Crystal record: Zn2Hg2S3Te (Pmmm)

This crystal was modelled from Cd2Hg2S3Te (Pmm2; itself made from CdS by substitution) by replacing Cd by Zn.

r2SCAN: meta-GGA DFT (VASP), gave the structure
HSE06: hybrid DFT (VASP), at the r2SCAN geometry
PBEsol: plane-wave DFT (VASP), relaxed for itself
SevenNet-l3i5: machine-learned potential, relaxed for itself

Computing times, on virtual CPUs of a shared Intel Xeon server
Method | k-points | One run
r2SCAN (VASP) | 9×6×5 | 4.9 min on 4 CPUs
PBEsol (VASP) | 9×6×5 | 2.7 min on 1 CPU
HSE06 (VASP) | 8×6×4 | 17 min on 16 CPUs
SevenNet-l3i5 | n/a | under 1 s on 1 CPU
One run is the wall time to compute the 8-atom cell from scratch, at fixed geometry with those k-points, plus any analysis of its bands, orbitals and charges, which differs between methods. HSE06 (VASP) takes its exact exchange from every second k-point along each axis.

A machine-learned potential finds that this structure, once disturbed, distorts and gains at least 246 meV per atom. The formation energy's elemental references include the S8 molecule. HSE06 tends to make a metal's bands too wide and its moments too large, so a GGA is often nearer to measurement. The density of states is a broadened average over interpolated bands, and can be 20% or more from the value at the Fermi level itself.

The crystal is orthorhombic, Pmmm (No. 47), with a = 3.884 Å, b = 5.471 Å, c = 7.859 Å. Its sites are S 2r (0, 1/2, 0.267), 1d (1/2, 0, 1/2); Zn 1f (1/2, 1/2, 0), 1h (1/2, 1/2, 1/2); Te 1b (1/2, 0, 0); Hg 2q (0, 0, 0.271).

Property | r2SCAN | HSE06 | PBEsol | SevenNet-l3i5
Formation energy (eV/atom) | −0.181 | n/a | −0.145 | −0.111
Volume per atom (Å³) | 20.88 | n/a | 20.24 | 21.64
Density of states at E_F (states/eV per atom) | 0.27 | 0.16 | 0.30 | n/a

It has no band gap in r2SCAN. It has none in HSE06 either.

At 0 K, SevenNet-l3i5 finds it unstable, with imaginary vibration at the zone centre (down to 138i cm⁻¹).